Relaxed structures: LaTaN2O

In LaTaN2O, one La atom in 8 (8-fold site) was replaced by Ca, Zr or Lu. All runs used one cell of 40 atoms, in which the atoms and the lattice relaxed.

LaTaN2O (Pmc21), relaxed in r2SCAN+D3(BJ):
{"group": "Pmc2_1", "cell": {"a": 8.137, "b": 5.685, "c": 5.702}, "sites": [["La", "2a", 0, 0.2416, 0.5283], ["La", "2b", 0.5, 0.2526, 0.5481], ["N", "2a", 0, 0.2294, 0.0053], ["N", "2b", 0.5, 0.3111, 0.9936], ["N", "4c", 0.2705, 0.0399, 0.3], ["O", "4c", 0.2324, 0.4458, 0.6954], ["Ta", "4c", 0.2528, 0.24, 0.0288]]}

Ca substituting for La (8-fold site) in LaTaN2O (Pmc21), 1 in 8, spin-polarized, relaxed in r2SCAN:
40
Lattice="0 5.7181 -5.7129 0 -5.697 -5.6921 -8.1183 0 0" pbc="T T T"
N -5.83 -0.2 -10.246
N -2.288 -0.2 -10.246
N 0 -1.477 -8.927
Ta -6.071 -1.327 -8.682
Ta -2.048 -1.327 -8.682
La -4.059 1.468 -8.716
La 0 1.598 -8.688
N -4.059 -1.64 -8.413
N -6.196 0.212 -7.391
N -1.922 0.212 -7.391
O -6.371 -2.602 -6.9
O -1.748 -2.602 -6.9
O -6.361 3.113 -6.878
O -1.757 3.113 -6.878
N -4.059 1.746 -5.954
N -4.059 -3.971 -5.892
Ca -4.059 -1.444 -5.948
La -4.059 4.239 -5.945
Ta -6.069 -4.296 -5.83
Ta -2.049 -4.296 -5.83
La 0 -1.272 -5.81
Ta -6.077 1.372 -5.826
Ta -2.041 1.372 -5.826
La 0 4.418 -5.839
N 0 -4.35 -5.474
N 0 1.344 -5.47
N -5.788 -0.229 -4.565
N -2.33 -0.229 -4.565
O -6.04 -3.183 -3.961
O -2.079 -3.183 -3.961
O -6.019 2.528 -3.99
O -2.099 2.528 -3.99
N 0 -1.458 -3.208
Ta -6.062 -1.339 -3.027
Ta -2.057 -1.339 -3.027
La -4.059 1.433 -3.03
La 0 1.585 -2.985
N -4.059 -1.694 -2.651
N -6.138 0.195 -1.68
N -1.98 0.195 -1.68

Ca substituting for La (8-fold site) in LaTaN2O (Pmc21), 1 in 8, spin-polarized, relaxed in PBEsol:
40
Lattice="0 5.689 -5.6765 0 -5.661 -5.6488 -8.0762 0 0" pbc="T T T"
N -5.771 -0.195 -10.188
N -2.305 -0.195 -10.188
N 0 -1.478 -8.924
Ta -6.038 -1.321 -8.616
Ta -2.038 -1.321 -8.616
La -4.038 1.425 -8.635
La 0 1.595 -8.618
N -4.038 -1.634 -8.328
N -6.195 0.22 -7.346
N -1.881 0.22 -7.346
O -6.383 -2.578 -6.867
O -1.693 -2.578 -6.867
O -6.342 3.118 -6.833
O -1.735 3.118 -6.833
N -4.038 1.742 -5.969
N -4.038 -3.915 -5.925
Ca -4.038 -1.429 -5.902
La -4.038 4.223 -5.894
Ta -6.038 -4.26 -5.768
Ta -2.039 -4.26 -5.768
La 0 -1.237 -5.766
Ta -6.048 1.382 -5.769
Ta -2.028 1.382 -5.769
La 0 4.432 -5.791
N 0 -4.312 -5.416
N 0 1.359 -5.416
N -5.753 -0.23 -4.543
N -2.324 -0.23 -4.543
O -5.964 2.493 -3.956
O -2.113 2.493 -3.956
O -5.984 -3.191 -3.92
O -2.093 -3.191 -3.92
N 0 -1.478 -3.226
Ta -6.033 -1.339 -2.993
Ta -2.043 -1.339 -2.993
La -4.038 1.416 -2.966
La 0 1.6 -2.939
N -4.038 -1.679 -2.624
N -6.135 0.196 -1.673
N -1.941 0.196 -1.673

Ca substituting for La (8-fold site) in LaTaN2O (Pmc21), 1 in 8, spin-polarized, relaxed in r2SCAN+D3(BJ):
40
Lattice="0 5.6951 -5.6874 0 -5.6831 -5.6757 -8.096 0 0" pbc="T T T"
N -5.811 -0.206 -10.212
N -2.285 -0.206 -10.212
N 0 -1.496 -8.923
La -4.048 1.443 -8.656
Ta -6.058 -1.33 -8.64
Ta -2.038 -1.33 -8.64
La 0 1.592 -8.641
N -4.048 -1.617 -8.37
N -6.211 0.211 -7.368
N -1.885 0.211 -7.368
O -6.355 -2.594 -6.887
O -1.741 -2.594 -6.887
O -6.349 3.1 -6.861
O -1.747 3.1 -6.861
N -4.048 1.723 -5.979
N -4.048 -3.963 -5.916
Ca -4.048 -1.457 -5.91
La -4.048 4.202 -5.9
Ta -6.053 -4.291 -5.802
Ta -2.043 -4.291 -5.802
La 0 -1.277 -5.783
Ta -6.062 1.359 -5.793
Ta -2.034 1.359 -5.793
La 0 4.393 -5.811
N 0 -4.318 -5.456
N 0 1.357 -5.435
N -5.766 -0.234 -4.553
N -2.33 -0.234 -4.553
O -6.004 -3.175 -3.956
O -2.092 -3.175 -3.956
O -5.974 2.52 -3.985
O -2.122 2.52 -3.985
N 0 -1.462 -3.213
Ta -6.044 -1.34 -3.008
Ta -2.052 -1.34 -3.008
La -4.048 1.413 -2.99
La 0 1.575 -2.962
N -4.048 -1.679 -2.63
N -6.142 0.197 -1.678
N -1.954 0.197 -1.678

Zr substituting for La (8-fold site) in LaTaN2O (Pmc21), 1 in 8, relaxed in r2SCAN:
40
Lattice="0 5.6951 -5.6796 0 -5.6526 -5.6375 -8.1375 0 0" pbc="T T T"
N -5.885 -0.204 -10.206
N -2.253 -0.204 -10.206
N 0 -1.514 -8.699
Ta -6.116 -1.299 -8.609
Ta -2.022 -1.299 -8.609
La -4.069 1.441 -8.638
La 0 1.646 -8.506
N -4.069 -1.578 -8.177
N -6.208 0.294 -7.398
N -1.93 0.294 -7.398
O -6.416 3.118 -6.832
O -1.721 3.118 -6.832
O -6.156 -2.41 -6.69
O -1.982 -2.41 -6.69
Zr -4.069 -1.657 -6.066
N -4.069 1.773 -5.941
La -4.069 4.215 -5.934
La 0 -1.288 -5.797
Ta -6.065 1.343 -5.779
Ta -2.072 1.343 -5.779
La 0 4.383 -5.76
Ta -6.106 -4.27 -5.745
Ta -2.031 -4.27 -5.745
N 0 -4.21 -5.653
N -4.069 -3.717 -5.716
N 0 1.277 -5.432
N -5.654 -0.352 -4.663
N -2.484 -0.352 -4.663
O -6.144 -3.187 -3.881
O -1.994 -3.187 -3.881
O -6.028 2.502 -3.942
O -2.109 2.502 -3.942
N 0 -1.265 -3.164
Ta -6.043 -1.343 -3.03
Ta -2.094 -1.343 -3.03
La -4.069 1.399 -3.03
La 0 1.45 -2.951
N -4.069 -1.741 -2.645
N -6.023 0.258 -1.719
N -2.115 0.258 -1.719

Zr substituting for La (8-fold site) in LaTaN2O (Pmc21), 1 in 8, relaxed in PBEsol:
40
Lattice="0 5.6496 -5.6349 0 -5.6125 -5.5981 -8.1099 0 0" pbc="T T T"
N -5.866 -0.22 -10.147
N -2.244 -0.22 -10.147
N 0 -1.509 -8.637
La -4.055 1.411 -8.57
Ta -6.091 -1.309 -8.543
Ta -2.019 -1.309 -8.543
La 0 1.62 -8.423
N -4.055 -1.591 -8.14
N -6.173 0.295 -7.354
N -1.937 0.295 -7.354
O -6.412 3.108 -6.781
O -1.698 3.108 -6.781
O -6.132 -2.369 -6.627
O -1.978 -2.369 -6.627
Zr -4.055 -1.619 -6.019
N -4.055 1.787 -5.896
La -4.055 4.214 -5.898
La 0 -1.266 -5.767
Ta -6.081 -4.223 -5.699
Ta -2.029 -4.223 -5.699
N -4.055 -3.684 -5.666
Ta -6.043 1.344 -5.726
Ta -2.067 1.344 -5.726
La 0 4.385 -5.702
N 0 -4.17 -5.623
N 0 1.254 -5.399
N -5.609 -0.361 -4.644
N -2.501 -0.361 -4.644
O -6.024 2.448 -3.89
O -2.086 2.448 -3.89
O -6.126 -3.194 -3.836
O -1.984 -3.194 -3.836
N 0 -1.244 -3.166
Ta -6.026 -1.345 -3.004
Ta -2.084 -1.345 -3.004
La -4.055 1.369 -3.014
La 0 1.416 -2.922
N -4.055 -1.743 -2.629
N -5.999 0.257 -1.716
N -2.111 0.257 -1.716

Zr substituting for La (8-fold site) in LaTaN2O (Pmc21), 1 in 8, relaxed in r2SCAN+D3(BJ):
40
Lattice="0 5.6733 -5.6566 0 -5.6344 -5.6181 -8.1212 0 0" pbc="T T T"
N -5.872 -0.209 -10.171
N -2.249 -0.209 -10.171
N 0 -1.52 -8.674
Ta -6.104 -1.3 -8.574
Ta -2.017 -1.3 -8.574
La -4.061 1.423 -8.6
La 0 1.634 -8.475
N -4.061 -1.562 -8.143
N -6.208 0.292 -7.374
N -1.913 0.292 -7.374
O -6.403 3.109 -6.811
O -1.719 3.109 -6.811
O -6.146 -2.401 -6.669
O -1.975 -2.401 -6.669
Zr -4.061 -1.64 -6.034
N -4.061 1.757 -5.936
La -4.061 4.195 -5.901
La 0 -1.284 -5.775
Ta -6.054 1.336 -5.753
Ta -2.068 1.336 -5.753
Ta -6.093 -4.254 -5.721
Ta -2.028 -4.254 -5.721
N -4.061 -3.706 -5.702
La 0 4.366 -5.734
N 0 -4.189 -5.628
N 0 1.28 -5.405
N -5.636 -0.357 -4.652
N -2.485 -0.357 -4.652
O -6.126 -3.181 -3.868
O -1.996 -3.181 -3.868
O -6.005 2.492 -3.931
O -2.116 2.492 -3.931
N 0 -1.263 -3.159
Ta -6.032 -1.342 -3.013
Ta -2.089 -1.342 -3.013
La -4.061 1.386 -3.006
La 0 1.443 -2.929
N -4.061 -1.731 -2.632
N -6.018 0.26 -1.717
N -2.103 0.26 -1.717

Lu substituting for La (8-fold site) in LaTaN2O (Pmc21), 1 in 8, relaxed in r2SCAN:
40
Lattice="0 5.7111 -5.7276 0 -5.6556 -5.6724 -8.113 0 0" pbc="T T T"
N -5.865 -0.185 -10.272
N -2.248 -0.185 -10.272
N 0 -1.466 -8.776
Ta -6.069 -1.294 -8.699
Ta -2.044 -1.294 -8.699
La -4.057 1.469 -8.749
La 0 1.621 -8.65
N -4.057 -1.614 -8.344
N -6.143 0.271 -7.427
N -1.97 0.271 -7.427
O -6.385 3.114 -6.865
O -1.728 3.114 -6.865
O -6.201 -2.47 -6.778
O -1.912 -2.47 -6.778
Lu -4.057 -1.55 -6.06
La -4.057 4.251 -5.987
N -4.057 1.794 -5.888
Ta -6.064 -4.26 -5.809
Ta -2.049 -4.26 -5.809
La 0 -1.288 -5.839
Ta -6.059 1.367 -5.843
Ta -2.054 1.367 -5.843
La 0 4.428 -5.842
N -4.057 -3.803 -5.719
N 0 -4.244 -5.592
N 0 1.276 -5.462
N -5.696 -0.297 -4.641
N -2.417 -0.297 -4.641
O -6.054 2.514 -3.967
O -2.06 2.514 -3.967
O -6.116 -3.174 -3.905
O -1.997 -3.174 -3.905
N 0 -1.313 -3.159
Ta -6.032 -1.33 -3.055
Ta -2.081 -1.33 -3.055
La -4.057 1.44 -3.088
La 0 1.517 -3.006
N -4.057 -1.745 -2.661
N -6.025 0.236 -1.709
N -2.088 0.236 -1.709

Lu substituting for La (8-fold site) in LaTaN2O (Pmc21), 1 in 8, relaxed in PBEsol:
40
Lattice="0 5.6706 -5.6812 0 -5.6193 -5.6302 -8.0846 0 0" pbc="T T T"
N -5.833 -0.196 -10.209
N -2.251 -0.196 -10.209
N 0 -1.463 -8.743
La -4.042 1.441 -8.675
Ta -6.047 -1.301 -8.626
Ta -2.037 -1.301 -8.626
La 0 1.602 -8.568
N -4.042 -1.63 -8.29
N -6.122 0.272 -7.38
N -1.963 0.272 -7.38
O -6.381 3.108 -6.815
O -1.704 3.108 -6.815
O -6.197 -2.437 -6.728
O -1.888 -2.437 -6.728
Lu -4.042 -1.512 -6.011
La -4.042 4.243 -5.943
Ta -6.041 -4.219 -5.755
Ta -2.043 -4.219 -5.755
La 0 -1.258 -5.791
Ta -6.038 1.371 -5.786
Ta -2.047 1.371 -5.786
N -4.042 1.803 -5.85
La 0 4.428 -5.778
N -4.042 -3.758 -5.68
N 0 -4.213 -5.537
N 0 1.261 -5.413
N -5.659 -0.303 -4.619
N -2.425 -0.303 -4.619
O -6.091 -3.183 -3.86
O -1.994 -3.183 -3.86
O -6.037 2.463 -3.92
O -2.048 2.463 -3.92
N 0 -1.304 -3.168
La -4.042 1.41 -3.063
Ta -6.013 -1.333 -3.023
Ta -2.071 -1.333 -3.023
La 0 1.494 -2.971
N -4.042 -1.751 -2.64
N -6.007 0.236 -1.705
N -2.078 0.236 -1.705

Lu substituting for La (8-fold site) in LaTaN2O (Pmc21), 1 in 8, relaxed in r2SCAN+D3(BJ):
40
Lattice="0 5.69 -5.7003 0 -5.6378 -5.6484 -8.0974 0 0" pbc="T T T"
N -5.847 -0.188 -10.23
N -2.25 -0.188 -10.23
N 0 -1.47 -8.765
Ta -6.058 -1.294 -8.654
Ta -2.039 -1.294 -8.654
La -4.049 1.453 -8.695
La 0 1.613 -8.601
N -4.049 -1.604 -8.304
N -6.147 0.27 -7.396
N -1.95 0.27 -7.396
O -6.201 -2.462 -6.762
O -1.896 -2.462 -6.762
O -6.376 3.105 -6.843
O -1.721 3.105 -6.843
Lu -4.049 -1.532 -6.023
N -4.049 1.779 -5.888
La -4.049 4.232 -5.949
Ta -6.052 -4.245 -5.776
Ta -2.046 -4.245 -5.776
La 0 -1.283 -5.805
Ta -6.049 1.362 -5.807
Ta -2.049 1.362 -5.807
La 0 4.411 -5.804
N -4.049 -3.784 -5.715
N 0 -4.224 -5.566
N 0 1.281 -5.429
N -5.678 -0.302 -4.626
N -2.419 -0.302 -4.626
O -6.03 2.5 -3.954
O -2.067 2.5 -3.954
O -6.097 -3.17 -3.891
O -2 -3.17 -3.891
N 0 -1.312 -3.159
La -4.049 1.429 -3.052
Ta -6.021 -1.329 -3.034
Ta -2.076 -1.329 -3.034
La 0 1.513 -2.973
N -4.049 -1.74 -2.648
N -6.021 0.237 -1.705
N -2.076 0.237 -1.705
